Relaxed structures from a DFT study of interstitial Ni in ZrO2 (P21/c)

They can include metastable forms and reference structures, such as a clean host or a free molecule. Learned potentials proposed many of the starting structures, and made any amorphous part.

A periodic cell (NiO48Zr24, charge +4), relaxed in DD-RSH-CAM:
73
Lattice="6.0144 -5.2253 -5.2696 6.0144 5.2253 -5.2696 3.4302 0 10.5104" pbc="T T T"
O 8.631 1.067 -7.309
Zr 10.304 -0.153 -7.09
Zr 7.4 2.402 -6.457
Zr 7.347 -2.777 -6.357
O 8.983 -1.17 -5.835
O 10.741 1.279 -5.528
O 6.22 -1.273 -5.108
O 6.259 3.963 -5.118
O 11.124 -1.046 -4.894
Ni 9.638 0.121 -4.559
O 8.344 1.373 -4.581
O 8.207 -3.505 -4.534
Zr 9.926 -2.605 -4.055
Zr 6.806 0.17 -3.717
Zr 12.311 0.199 -3.674
O 8.692 -0.908 -3.446
O 10.357 1.033 -3.136
O 5.451 -3.883 -2.815
O 5.38 1.31 -2.771
O 5.823 -1.33 -2.495
O 5.822 3.852 -2.495
O 10.919 -1.477 -2.403
O 7.765 -4.273 -1.905
O 7.753 0.913 -1.931
O 12.818 0.94 -1.87
O 2.61 1.062 -1.863
Zr 9.457 -0.274 -1.463
Zr 4.214 -0.185 -1.517
Zr 14.611 -0.236 -1.473
Zr 6.612 2.314 -1.166
Zr 6.558 -2.825 -1.142
O 8.186 -1.691 -0.803
O 2.974 -1.606 -0.673
O 8.134 3.596 -0.701
O 10.151 1.286 -0.225
O 4.972 1.379 -0.134
O 5.372 -1.241 0.118
O 10.5 -1.285 0.162
O 7.248 -3.534 0.705
O 7.333 1.644 0.707
O 12.501 1.668 0.731
Zr 9.007 -2.42 1.11
Zr 3.854 -2.281 1.084
Zr 9.004 2.82 1.092
Zr 0.986 0.226 1.496
Zr 6.185 0.188 1.521
Zr 11.207 0.236 1.466
O 12.863 -0.996 1.818
O 2.58 -0.986 1.919
O 7.783 -0.987 1.893
O 7.815 4.243 1.94
O 9.671 -3.879 2.507
O 4.571 1.19 2.513
O 9.672 1.33 2.452
O 4.924 -1.495 2.761
O 10.124 -1.323 2.774
O 10.124 3.887 2.771
O 6.919 0.929 3.35
Zr 8.583 -0.197 3.725
Zr 3.399 -0.252 3.766
Zr 5.694 2.336 4.186
Zr 5.75 -2.746 4.253
O 7.35 3.54 4.513
O 7.345 -1.61 4.563
O 9.3 -3.923 5.099
O 4.098 1.259 5.148
O 9.342 1.301 5.133
O 4.524 -1.277 5.408
O 6.485 1.62 5.998
Zr 8.132 2.806 6.322
Zr 8.108 -2.371 6.386
Zr 5.223 0.243 6.808
O 6.883 -0.942 7.204

A periodic cell (NiO48Zr24, charge +3, net moment 1 μB), relaxed in DD-RSH-CAM:
73
Lattice="6.0144 -5.2253 -5.2696 6.0144 5.2253 -5.2696 3.4302 0 10.5104" pbc="T T T"
O 8.531 0.927 -7.103
Zr 10.176 -0.232 -6.746
Zr 7.311 2.377 -6.4
O 9.019 -1.736 -6.025
O 10.95 1.264 -5.362
O 6.25 -1.266 -5.188
O 11.377 -1.292 -5.133
O 6.277 4.014 -5.129
O 8.12 -3.652 -4.508
O 8.181 1.735 -4.525
Zr 9.924 2.741 -4.17
Zr 9.889 -2.378 -4.149
Zr 7.023 0.23 -3.804
Zr 12.118 0.195 -3.732
Zr 6.647 -5.001 -3.565
O 8.668 -0.928 -3.446
O 5.417 1.332 -2.802
O 10.546 1.317 -2.765
O 5.257 -3.842 -2.682
O 5.928 -1.384 -2.598
O 10.977 -1.361 -2.508
O 5.768 3.892 -2.478
O 7.659 -4.355 -1.867
O 7.697 0.878 -1.882
O 12.868 0.903 -1.867
Zr 4.538 -0.225 -1.715
O 2.564 0.803 -1.651
Zr 9.412 -0.231 -1.529
Zr 14.547 -0.214 -1.549
Zr 6.538 -2.842 -1.061
Zr 6.545 2.392 -1.108
O 8.226 3.516 -0.872
O 8.23 -1.729 -0.789
O 3.065 -1.574 -0.772
O 4.908 1.21 -0.151
O 10.089 1.27 -0.156
Ni 2.586 -0.001 -0.005
O 5.423 -1.305 0.066
O 10.541 -1.272 0.117
O 7.252 1.722 0.743
O 7.29 -3.535 0.776
O 12.4 1.728 0.75
Zr 8.983 -2.386 1.091
Zr 8.974 2.826 1.068
Zr 6.083 0.213 1.51
Zr 11.218 0.23 1.49
O 2.607 -0.804 1.641
O 7.762 -0.904 1.828
O 12.932 -0.88 1.843
O 7.799 4.31 1.843
O 9.737 -3.875 2.512
O 4.493 1.333 2.485
O 9.653 1.359 2.469
O 4.878 -1.352 2.718
O 10.083 -1.318 2.726
O 10.122 3.891 2.745
O 6.817 0.914 3.388
Zr 3.407 -0.171 3.728
Zr 8.512 -0.197 3.693
Zr 5.632 -2.84 4.14
Zr 10.706 -2.742 4.13
Zr 5.641 2.398 4.163
O 7.325 -1.691 4.454
O 7.363 3.502 4.488
O 4.085 1.256 5.119
O 9.253 1.291 5.094
O 9.193 -3.922 5.164
O 4.516 -1.257 5.381
O 6.389 1.708 6.102
Zr 8.078 -2.385 6.292
Zr 8.07 2.832 6.339
Zr 5.194 0.17 6.772
O 6.956 -0.872 7.098

A periodic cell (NiO48Zr24, charge +1, net moment 1 μB), relaxed in DD-RSH-CAM:
73
Lattice="6.0144 -5.2253 -5.2696 6.0144 5.2253 -5.2696 3.4302 0 10.5104" pbc="T T T"
O 8.536 0.892 -7.113
Zr 10.217 -0.224 -6.765
Zr 7.321 -2.801 -6.371
Zr 7.353 2.379 -6.388
O 9.043 -1.718 -6.04
O 10.951 1.271 -5.379
O 6.248 -1.273 -5.17
O 11.381 -1.267 -5.132
O 6.2 3.949 -5.111
O 8.1 -3.509 -4.451
O 8.157 1.717 -4.509
Zr 9.846 -2.38 -4.162
Zr 9.879 2.8 -4.178
Zr 6.982 0.223 -3.784
Zr 12.1 0.212 -3.742
Zr 6.76 -5.018 -3.624
O 8.664 -0.892 -3.437
O 5.402 1.333 -2.802
O 10.538 1.338 -2.776
O 5.301 -3.862 -2.719
O 5.885 -1.365 -2.561
O 10.962 -1.349 -2.509
O 5.783 3.891 -2.478
O 7.704 0.9 -1.876
O 12.856 0.898 -1.863
O 7.664 -4.344 -1.839
O 2.579 0.893 -1.815
Zr 4.426 -0.21 -1.657
Zr 9.405 -0.223 -1.535
Zr 14.545 -0.228 -1.54
Zr 6.511 -2.834 -1.086
Zr 6.535 2.396 -1.104
O 3.085 -1.717 -0.827
O 8.216 -1.718 -0.797
O 8.22 3.524 -0.805
O 4.985 1.275 -0.169
O 10.099 1.271 -0.156
Ni 2.587 0.001 -0.004
O 5.408 -1.276 0.087
O 10.531 -1.272 0.117
O 7.272 -3.517 0.78
O 7.288 1.717 0.764
O 12.414 1.716 0.757
Zr 8.975 -2.392 1.086
Zr 8.984 2.838 1.087
Zr 6.085 0.226 1.501
Zr 11.224 0.222 1.496
O 2.592 -0.894 1.805
O 7.773 -0.9 1.823
O 12.925 -0.902 1.837
O 7.786 4.318 1.847
O 9.69 -3.879 2.5
O 4.502 1.335 2.472
O 9.667 1.348 2.469
O 4.926 -1.348 2.73
O 10.091 -1.34 2.737
O 10.113 3.889 2.759
O 6.829 0.906 3.383
Zr 3.393 -0.21 3.717
Zr 8.53 -0.213 3.702
Zr 5.64 -2.835 4.144
Zr 5.631 2.385 4.144
O 7.344 -1.709 4.45
O 7.327 3.508 4.467
O 9.207 -3.951 5.143
O 4.073 1.265 5.115
O 9.249 1.266 5.093
O 4.528 -1.266 5.385
O 6.396 1.699 6.035
Zr 8.104 -2.393 6.316
Zr 8.08 2.828 6.335
Zr 5.207 0.209 6.783
O 6.95 -0.884 7.07

A periodic cell (NiO48Zr24, charge +4, net moment 2 μB), relaxed in DD-RSH-CAM:
73
Lattice="6.0144 -5.2253 -5.2696 6.0144 5.2253 -5.2696 3.4302 0 10.5104" pbc="T T T"
O 8.552 0.953 -7.104
Zr 10.17 -0.233 -6.736
Zr 7.277 -2.75 -6.372
O 9.014 -1.746 -6.024
O 11.015 1.253 -5.33
O 6.253 -1.257 -5.202
O 11.349 -1.335 -5.126
O 6.297 4.032 -5.133
O 8.099 -3.661 -4.489
O 8.187 1.736 -4.531
Zr 9.921 2.738 -4.171
Zr 9.852 -2.413 -4.146
Zr 7.026 0.238 -3.817
Zr 12.017 0.078 -3.677
Zr 6.64 -5.018 -3.542
O 8.664 -0.932 -3.442
O 5.414 1.34 -2.804
O 10.514 1.307 -2.758
O 5.264 -3.828 -2.681
O 5.925 -1.375 -2.613
O 10.971 -1.366 -2.511
O 5.761 3.893 -2.464
O 7.676 0.867 -1.882
O 12.848 0.908 -1.894
O 7.638 -4.354 -1.797
Zr 4.523 -0.207 -1.731
Zr 14.544 -0.191 -1.56
O 2.56 0.795 -1.644
Zr 9.38 -0.218 -1.522
Zr 6.507 -2.788 -1.134
Zr 6.538 2.39 -1.099
O 8.221 3.497 -0.88
O 8.238 -1.74 -0.777
O 3.075 -1.571 -0.767
O 4.875 1.174 -0.131
O 10.08 1.285 -0.148
Ni 2.578 -0.007 0.005
O 5.448 -1.333 0.058
O 10.582 -1.244 0.106
O 12.405 1.745 0.738
O 7.358 -3.568 0.814
O 7.242 1.713 0.752
Zr 9.122 -2.32 1.099
Zr 8.967 2.826 1.061
Zr 6.081 0.192 1.508
Zr 11.247 0.269 1.496
O 2.598 -0.801 1.657
O 7.761 -0.971 1.821
O 12.949 -0.864 1.847
O 7.782 4.352 1.799
O 9.745 -3.843 2.513
O 4.498 1.322 2.496
O 9.656 1.363 2.471
O 4.882 -1.362 2.707
O 10.121 -1.297 2.718
O 10.101 3.902 2.735
O 6.829 0.898 3.375
Zr 3.404 -0.177 3.728
Zr 8.522 -0.199 3.691
Zr 5.626 -2.832 4.135
Zr 10.736 2.39 4.107
Zr 5.663 2.376 4.155
O 7.324 -1.685 4.445
O 7.376 3.502 4.465
O 4.072 1.273 5.132
O 9.254 1.298 5.093
O 9.184 -3.924 5.162
O 4.507 -1.246 5.368
O 6.385 1.72 6.092
Zr 8.083 -2.38 6.268
Zr 8.071 2.836 6.331
Zr 5.19 0.164 6.779
O 6.955 -0.863 7.088

A periodic cell (NiO48Zr24, charge +2), relaxed in HSE06:
73
Lattice="6.0144 -5.2253 -5.2696 6.0144 5.2253 -5.2696 3.4302 0 10.5104" pbc="T T T"
O 8.518 0.879 -7.078
Zr 10.203 -0.234 -6.754
Zr 7.303 -2.775 -6.385
Zr 7.341 2.386 -6.399
O 9.05 -1.76 -6.063
O 10.934 1.254 -5.356
O 6.266 -1.255 -5.194
O 11.389 -1.299 -5.144
O 6.331 4.023 -5.149
O 8.084 -3.554 -4.453
O 8.15 1.759 -4.486
Zr 9.858 -2.387 -4.151
Zr 9.896 2.774 -4.165
Zr 6.997 0.233 -3.795
Zr 12.095 0.197 -3.733
Zr 6.707 -4.996 -3.561
O 8.682 -0.88 -3.471
O 5.402 1.344 -2.793
O 10.521 1.33 -2.753
O 5.268 -3.843 -2.683
O 5.918 -1.383 -2.597
O 10.985 -1.356 -2.517
O 5.783 3.88 -2.487
O 7.648 -4.376 -1.801
O 2.56 0.841 -1.767
O 7.671 0.853 -1.844
O 12.839 0.869 -1.836
Zr 4.478 -0.231 -1.719
Zr 14.56 -0.207 -1.56
Zr 9.412 -0.224 -1.533
Zr 6.517 -2.833 -1.059
Zr 6.523 2.389 -1.098
O 8.225 3.48 -0.858
O 8.243 -1.756 -0.823
O 3.101 -1.673 -0.827
O 4.853 1.201 -0.131
O 10.073 1.267 -0.142
Ni 2.587 0 -0.005
O 5.432 -1.293 0.071
O 10.557 -1.269 0.103
O 7.258 -3.495 0.816
O 7.22 1.741 0.778
O 12.387 1.754 0.784
Zr 8.984 -2.39 1.085
Zr 8.977 2.828 1.074
Zr 6.07 0.205 1.521
Zr 11.218 0.223 1.494
O 7.791 -0.87 1.797
O 12.959 -0.854 1.805
O 2.61 -0.842 1.757
O 7.805 4.34 1.812
O 9.684 -3.877 2.511
O 4.48 1.335 2.504
O 9.645 1.355 2.478
O 4.931 -1.349 2.72
O 10.109 -1.331 2.714
O 10.135 3.889 2.726
O 6.811 0.884 3.419
Zr 3.402 -0.202 3.727
Zr 8.534 -0.198 3.694
Zr 5.631 -2.836 4.145
Zr 5.638 2.396 4.157
O 7.357 -1.732 4.414
O 7.395 3.483 4.453
O 4.076 1.262 5.135
O 9.241 1.297 5.105
O 9.184 -3.934 5.16
O 4.524 -1.264 5.365
O 6.39 1.744 6.088
Zr 8.099 -2.393 6.29
Zr 8.092 2.835 6.328
Zr 5.199 0.201 6.773
O 6.967 -0.851 7.032

A periodic cell (NiO48Zr24), relaxed in HSE06:
73
Lattice="6.0144 -5.2253 -5.2696 6.0144 5.2253 -5.2696 3.4302 0 10.5104" pbc="T T T"
O 8.513 0.834 -7.087
Zr 10.254 -0.216 -6.791
Zr 7.35 -2.82 -6.377
Zr 7.361 2.377 -6.371
O 9.083 -1.734 -6.059
O 10.957 1.256 -5.396
O 6.25 -1.254 -5.168
O 11.406 -1.266 -5.14
O 6.239 3.96 -5.143
O 8.116 1.747 -4.477
O 8.048 -3.414 -4.402
Zr 9.837 -2.285 -4.127
Zr 6.839 -5.008 -3.717
Zr 12.09 0.247 -3.743
Zr 6.915 0.251 -3.748
O 8.652 -0.814 -3.448
O 5.326 -3.881 -2.751
O 10.532 1.376 -2.766
O 5.348 1.347 -2.744
O 5.837 -1.356 -2.567
O 10.975 -1.297 -2.508
O 5.81 3.884 -2.5
O 7.684 -4.379 -1.846
O 2.523 0.884 -1.829
O 7.666 0.89 -1.827
O 12.848 0.896 -1.845
Zr 4.25 -0.262 -1.568
Zr 14.557 -0.223 -1.552
Zr 9.401 -0.191 -1.532
Zr 6.515 -2.826 -1.127
Zr 6.486 2.381 -1.086
O 3.132 -1.863 -0.91
O 8.266 -1.753 -0.851
O 8.2 3.489 -0.816
O 4.861 1.236 -0.096
O 10.071 1.273 -0.134
O 5.546 -1.345 0.057
O 10.549 -1.264 0.115
O 7.284 -3.517 0.775
Ni 3.447 0.352 0.831
O 7.225 1.723 0.791
O 12.399 1.73 0.787
Zr 3.872 -2.366 1.033
Zr 8.975 -2.392 1.084
Zr 8.954 2.823 1.097
Zr 6.037 0.186 1.542
Zr 11.221 0.216 1.513
O 2.56 -0.953 1.821
O 7.783 -0.902 1.818
O 12.945 -0.88 1.803
O 7.783 4.335 1.823
O 9.645 -3.881 2.499
O 9.64 1.341 2.491
O 4.501 1.423 2.56
O 10.113 -1.349 2.73
O 10.111 3.878 2.746
O 4.951 -1.327 2.771
O 6.817 0.885 3.426
Zr 8.538 -0.219 3.709
Zr 3.384 -0.227 3.767
Zr 5.629 -2.832 4.153
Zr 5.635 2.405 4.167
O 7.348 -1.726 4.444
O 7.356 3.497 4.447
O 9.209 -3.95 5.123
O 4.065 1.255 5.149
O 9.207 1.271 5.128
O 4.505 -1.278 5.39
O 6.382 1.737 6.061
Zr 8.108 -2.379 6.331
Zr 8.102 2.827 6.349
Zr 5.19 0.22 6.787
O 6.912 -0.878 7.052

A periodic cell (NiO48Zr24, charge +2, net moment 2 μB), relaxed in DD-RSH-CAM:
73
Lattice="6.0144 -5.2253 -5.2696 6.0144 5.2253 -5.2696 3.4302 0 10.5104" pbc="T T T"
O 8.539 0.922 -7.109
Zr 10.196 -0.224 -6.752
Zr 7.298 -2.78 -6.373
Zr 7.33 2.38 -6.388
O 9.029 -1.729 -6.034
O 10.947 1.28 -5.374
O 6.252 -1.282 -5.176
O 11.377 -1.273 -5.134
O 6.199 3.965 -5.11
O 8.134 -3.617 -4.502
O 8.17 1.728 -4.515
Zr 9.87 -2.381 -4.161
Zr 9.902 2.779 -4.177
Zr 7.004 0.222 -3.798
Zr 12.104 0.206 -3.738
Zr 6.687 -5.015 -3.605
O 8.661 -0.922 -3.441
O 5.409 1.331 -2.804
O 10.541 1.33 -2.772
O 5.278 -3.852 -2.704
O 5.908 -1.374 -2.577
O 10.968 -1.357 -2.507
O 5.776 3.893 -2.476
O 7.659 -4.348 -1.864
O 7.705 0.891 -1.887
O 12.863 0.905 -1.868
Zr 4.498 -0.213 -1.675
O 2.563 0.802 -1.674
Zr 9.411 -0.23 -1.534
Zr 14.534 -0.23 -1.54
Zr 6.526 -2.84 -1.078
Zr 6.548 2.396 -1.109
O 8.234 3.526 -0.851
O 8.22 -1.722 -0.791
O 3.051 -1.609 -0.777
O 4.986 1.258 -0.169
O 10.096 1.271 -0.157
Ni 2.586 0 -0.004
O 5.415 -1.282 0.072
O 10.534 -1.271 0.118
O 7.282 -3.528 0.775
O 7.288 1.722 0.751
O 12.41 1.719 0.75
Zr 8.983 -2.389 1.088
Zr 8.986 2.836 1.077
Zr 6.096 0.229 1.501
Zr 11.218 0.229 1.495
O 2.608 -0.802 1.665
O 7.767 -0.906 1.828
O 12.923 -0.894 1.849
O 7.789 4.314 1.844
O 9.721 -3.877 2.511
O 4.505 1.335 2.47
O 9.662 1.356 2.467
O 4.894 -1.35 2.718
O 10.089 -1.331 2.734
O 10.11 3.889 2.761
O 6.826 0.91 3.386
Zr 3.4 -0.179 3.71
Zr 8.526 -0.207 3.698
Zr 5.633 -2.837 4.142
Zr 5.629 2.387 4.153
O 7.333 -1.697 4.456
O 7.326 3.502 4.479
O 4.071 1.258 5.112
O 9.253 1.271 5.095
O 9.201 -3.945 5.157
O 4.529 -1.259 5.388
O 6.382 1.697 6.081
Zr 8.089 -2.386 6.309
Zr 8.067 2.828 6.34
Zr 5.2 0.178 6.789
O 6.955 -0.88 7.095

A periodic cell (NiO48Zr24), relaxed in DD-RSH-CAM:
73
Lattice="6.0144 -5.2253 -5.2696 6.0144 5.2253 -5.2696 3.4302 0 10.5104" pbc="T T T"
O 8.527 0.859 -7.115
Zr 10.243 -0.216 -6.785
Zr 7.357 -2.826 -6.375
Zr 7.363 2.373 -6.37
O 9.062 -1.702 -6.023
O 10.978 1.247 -5.41
O 6.236 -1.258 -5.158
O 11.389 -1.271 -5.123
O 6.218 3.96 -5.125
O 8.122 1.733 -4.498
O 8.082 -3.462 -4.427
Zr 9.833 -2.263 -4.116
Zr 6.92 0.26 -3.754
Zr 6.816 -5.002 -3.713
Zr 12.095 0.255 -3.745
O 8.634 -0.835 -3.419
O 5.331 -3.882 -2.763
O 5.366 1.349 -2.751
O 10.553 1.385 -2.78
O 5.826 -1.356 -2.565
O 10.957 -1.282 -2.498
O 5.792 3.893 -2.488
O 7.696 -4.362 -1.876
O 7.684 0.92 -1.855
O 12.87 0.927 -1.875
O 2.539 0.894 -1.835
Zr 4.259 -0.28 -1.565
Zr 9.396 -0.188 -1.524
Zr 14.55 -0.226 -1.548
Zr 6.524 -2.833 -1.13
Zr 6.489 2.38 -1.087
O 3.118 -1.848 -0.901
O 8.258 -1.732 -0.826
O 8.181 3.511 -0.798
O 4.851 1.243 -0.098
O 10.085 1.274 -0.144
O 5.576 -1.378 0.047
O 10.538 -1.268 0.128
O 7.312 -3.551 0.743
Ni 3.489 0.326 0.827
O 7.232 1.7 0.757
O 12.418 1.701 0.758
Zr 3.877 -2.339 1.022
Zr 8.972 -2.39 1.087
Zr 8.942 2.822 1.103
Zr 6.028 0.176 1.536
Zr 11.225 0.216 1.511
O 2.554 -0.908 1.808
O 7.765 -0.937 1.846
O 12.923 -0.912 1.836
O 7.761 4.305 1.852
O 9.665 -3.883 2.49
O 9.653 1.336 2.478
O 4.511 1.433 2.546
O 10.1 -1.351 2.747
O 4.936 -1.316 2.796
O 10.089 3.879 2.762
O 6.834 0.907 3.399
Zr 8.527 -0.222 3.707
Zr 3.375 -0.224 3.779
Zr 5.633 -2.835 4.151
Zr 5.638 2.399 4.158
O 7.327 -1.7 4.471
O 7.334 3.523 4.475
O 9.226 -3.949 5.116
O 4.084 1.251 5.136
O 9.216 1.273 5.118
O 4.48 -1.28 5.408
O 6.398 1.707 6.035
Zr 8.104 -2.372 6.328
Zr 8.091 2.827 6.352
Zr 5.197 0.219 6.793
O 6.899 -0.904 7.076
